Relaxed structures: PtSSe

In a sheet of PtSSe, one Se atom in 9 (site 2 of 3) was replaced by As, Sb or Te. All runs used one cell of 27 atoms, in which the atoms and the in-plane lattice relaxed.

A sheet of PtSSe, relaxed in r2SCAN:
27
Lattice="-5.4222 9.3901 0 -5.4222 -9.3901 0 0 0 15.865" pbc="T T F"
Se -9.037 -1.028 6.513
Se -5.422 -1.028 6.513
Se -1.807 -1.028 6.513
S -5.422 -7.277 6.791
S -7.23 -4.218 6.761
S -3.615 -4.218 6.761
S -7.23 2.114 6.791
S -3.615 2.114 6.791
S -5.422 5.172 6.761
Pt -5.422 -3.131 7.912
Pt -1.807 -3.131 7.912
Pt -7.23 0.001 7.915
Pt -3.615 0.001 7.915
Pt 0 0.001 7.915
Pt -3.615 6.259 7.912
Pt -3.615 -6.26 8.019
Pt -5.422 3.13 8.019
Pt -1.807 3.13 8.019
S -7.23 -2.073 9.072
S -3.615 -2.073 9.072
S -5.422 7.317 9.072
Se -9.037 0.996 9.327
Se -5.422 0.996 9.327
Se -1.807 0.996 9.327
Se -5.422 -5.181 9.353
Se -7.23 4.209 9.353
Se -3.615 4.209 9.353

A sheet of PtSSe, relaxed in PBEsol:
27
Lattice="-5.4161 9.3823 0 -5.4161 -9.3823 0 0 0 15.865" pbc="T T F"
Se -9.027 -1.027 6.53
Se -5.416 -1.027 6.53
Se -1.805 -1.027 6.53
S -5.416 -7.27 6.816
S -7.221 -4.216 6.786
S -3.611 -4.216 6.786
S -7.221 2.112 6.816
S -3.611 2.112 6.816
S -5.416 5.167 6.786
Pt -5.416 -3.128 7.91
Pt -1.805 -3.128 7.91
Pt -7.221 0.001 7.914
Pt -3.611 0.001 7.914
Pt 0 0.001 7.914
Pt -3.611 6.254 7.91
Pt -3.611 -6.255 8.019
Pt -5.416 3.127 8.019
Pt -1.805 3.127 8.019
S -7.221 -2.071 9.045
S -3.611 -2.071 9.045
S -5.416 7.311 9.045
Se -5.416 -5.175 9.334
Se -9.027 0.995 9.308
Se -5.416 0.995 9.308
Se -1.805 0.995 9.308
Se -7.221 4.207 9.334
Se -3.611 4.207 9.334

As substituting for Se (site 2 of 3) in a sheet of PtSSe, 1 in 9, relaxed in r2SCAN:
27
Lattice="-5.4197 9.4284 0 -5.4197 -9.4284 0 0 0 15.865" pbc="T T F"
Se -5.346 -1.074 6.452
Se -1.88 -1.074 6.452
Se -9.033 -1.024 6.553
S -3.613 -4.183 6.708
S -5.414 -7.319 6.836
S -7.229 -4.242 6.77
S -7.232 2.109 6.836
S -3.613 2.123 6.808
S -5.417 5.187 6.77
Pt -5.414 -3.139 7.896
Pt -1.813 -3.139 7.896
Pt -7.208 -0.007 7.942
Pt -3.613 0.001 7.916
Pt -0.018 -0.007 7.942
Pt -3.613 6.283 7.923
Pt -3.613 -6.281 8.043
Pt -5.419 3.146 8.037
Pt -1.808 3.146 8.037
S -7.215 -2.088 9.074
S -3.613 -2.08 9.057
S -5.431 7.34 9.074
As -9.033 1.008 9.221
Se -5.407 1.003 9.338
Se -1.819 1.003 9.338
Se -5.419 -5.177 9.352
Se -3.613 4.235 9.361
Se -7.227 4.252 9.352

As substituting for Se (site 2 of 3) in a sheet of PtSSe, 1 in 9, relaxed in PBEsol:
27
Lattice="-5.4203 9.4253 0 -5.4203 -9.4253 0 0 0 15.865" pbc="T T F"
Se -5.345 -1.073 6.471
Se -1.882 -1.073 6.471
Se -9.034 -1.021 6.577
S -3.614 -4.183 6.731
S -7.231 -4.24 6.798
S -3.614 2.124 6.838
S -5.417 5.185 6.798
S -5.417 -7.316 6.864
S -7.23 2.109 6.864
Pt -5.414 -3.138 7.894
Pt -1.813 -3.138 7.894
Pt -7.2 -0.01 7.937
Pt -3.614 0.002 7.917
Pt -0.027 -0.01 7.937
Pt -3.614 6.282 7.924
Pt -3.614 -6.274 8.035
Pt -5.419 3.145 8.039
Pt -1.808 3.145 8.039
S -7.212 -2.089 9.046
S -3.614 -2.08 9.029
S -5.435 7.336 9.046
As -9.034 1.003 9.192
Se -5.418 -5.173 9.331
Se -5.404 1.001 9.318
Se -1.823 1.001 9.318
Se -3.614 4.234 9.344
Se -7.23 4.252 9.331

Sb substituting for Se (site 2 of 3) in a sheet of PtSSe, 1 in 9, relaxed in r2SCAN:
27
Lattice="-5.3726 9.4682 0 -5.3726 -9.4682 0 0 0 15.865" pbc="T T F"
Se -5.272 -1.083 6.43
Se -1.892 -1.083 6.43
Se -8.954 -1.056 6.5
S -7.157 -4.28 6.741
S -3.582 -4.201 6.675
S -5.379 5.188 6.741
S -5.332 -7.362 6.841
S -7.204 2.106 6.841
S -3.582 2.116 6.802
Pt -5.366 -3.148 7.874
Pt -1.798 -3.148 7.874
Pt -10.734 -0.017 7.914
Pt -7.174 -0.017 7.914
Pt -3.582 0.002 7.923
Pt -3.582 6.297 7.885
Pt -7.153 -6.313 8.025
Pt -5.383 3.155 8.025
Pt -3.582 -6.292 8.072
S -7.166 -2.094 9.051
S -3.582 -2.085 9.052
S -5.37 7.374 9.051
Se -5.396 1.019 9.344
Se -1.768 1.02 9.344
Se -3.582 4.259 9.341
Se -5.384 -5.165 9.353
Se -7.152 4.303 9.353
Sb -8.954 1.038 9.588

Sb substituting for Se (site 2 of 3) in a sheet of PtSSe, 1 in 9, relaxed in PBEsol:
27
Lattice="-5.3565 9.4602 0 -5.3565 -9.4602 0 0 0 15.865" pbc="T T F"
Se -8.927 -1.06 6.503
Se -5.246 -1.083 6.454
Se -1.896 -1.083 6.454
S -3.571 -4.206 6.704
S -7.134 -4.28 6.765
S -3.571 2.109 6.835
S -5.365 5.18 6.765
S -5.317 -7.353 6.857
S -7.182 2.107 6.857
Pt -5.35 -3.146 7.877
Pt -1.792 -3.146 7.877
Pt -7.149 -0.018 7.895
Pt -3.571 0.003 7.942
Pt -3.571 6.292 7.878
Pt -5.349 9.442 7.895
Pt -7.13 -6.309 8.027
Pt -5.369 3.151 8.027
Pt -3.571 -6.281 8.065
S -7.146 -2.087 9.02
S -3.571 -2.086 9.039
S -5.352 7.374 9.02
Se -5.367 -5.16 9.339
Se -5.392 1.022 9.33
Se -1.75 1.022 9.33
Se -7.131 4.301 9.339
Se -3.571 4.26 9.324
Sb -8.927 1.035 9.566

Te substituting for Se (site 2 of 3) in a sheet of PtSSe, 1 in 9, relaxed in r2SCAN:
27
Lattice="-5.4418 9.424 0 -5.4418 -9.424 0 0 0 15.865" pbc="T T F"
Se -5.434 -1.036 6.471
Se -1.822 -1.036 6.471
Se -9.07 -1.014 6.55
S -3.628 -4.225 6.72
S -5.429 -7.31 6.829
S -7.261 -4.238 6.754
S -7.269 2.114 6.829
S -3.628 2.128 6.785
S -5.437 5.186 6.754
Pt -5.441 -3.141 7.88
Pt -1.815 -3.141 7.88
Pt -7.23 -0.015 7.934
Pt -3.628 0 7.883
Pt -0.026 -0.015 7.934
Pt -3.628 6.279 7.907
Pt -3.628 -6.254 8.042
Pt -5.44 3.143 8.017
Pt -1.816 3.143 8.017
S -3.628 -2.08 9.026
S -7.238 -2.102 9.058
S -5.459 7.322 9.058
Se -5.453 -5.171 9.341
Se -5.411 0.997 9.315
Se -1.845 0.997 9.315
Se -3.628 4.225 9.338
Se -7.244 4.253 9.341
Te -9.07 0.991 9.536

Te substituting for Se (site 2 of 3) in a sheet of PtSSe, 1 in 9, relaxed in PBEsol:
27
Lattice="-5.4341 9.414 0 -5.4341 -9.414 0 0 0 15.865" pbc="T T F"
Se -5.426 -1.035 6.49
Se -1.819 -1.035 6.49
Se -9.057 -1.013 6.566
S -3.623 -4.222 6.745
S -7.25 -4.234 6.779
S -3.623 2.126 6.811
S -5.429 5.18 6.779
S -5.421 -7.302 6.852
S -7.258 2.112 6.852
Pt -5.434 -3.138 7.879
Pt -1.812 -3.138 7.879
Pt -7.219 -0.014 7.931
Pt -3.623 0 7.883
Pt -0.026 -0.014 7.931
Pt -3.623 6.273 7.905
Pt -3.623 -6.247 8.039
Pt -5.433 3.139 8.017
Pt -1.813 3.139 8.017
S -7.229 -2.099 9.031
S -3.623 -2.078 9
S -5.45 7.316 9.031
Se -5.445 -5.166 9.322
Se -5.405 0.996 9.297
Se -1.841 0.996 9.297
Se -7.234 4.248 9.322
Se -3.623 4.222 9.319
Te -9.057 0.99 9.517
